Relaxed structures: SiO2

In SiO2, a fraction x of the Si atoms was replaced by Ti. Every composition used one cell of 9 atoms with 3 of these sites, and the atoms and the lattice relaxed.

Ti2SiO6 (C2), relaxed in PBE (VASP):
{"group": "C2", "cell": {"a": 9.409, "b": 5.648, "c": 6.085, "beta": 90.35}, "sites": [["O", "4c", 0.0917, 0.3363, 0.8334], ["O", "4c", 0.1078, 0.6717, 0.1434], ["O", "4c", 0.204, 0.9924, 0.5038], ["Si", "2a", 0, 0.5039, 0], ["Ti", "4c", 0.2457, 0.2477, 0.6741]]}

TiO2 (P3221), relaxed in PBE (VASP):
{"group": "P3_221", "cell": {"a": 5.756, "c": 6.324}, "sites": [["O", "6c", 0.2106, 0.7848, 0.5017], ["Ti", "3a", 0, 0.4988, "1/3"]]}
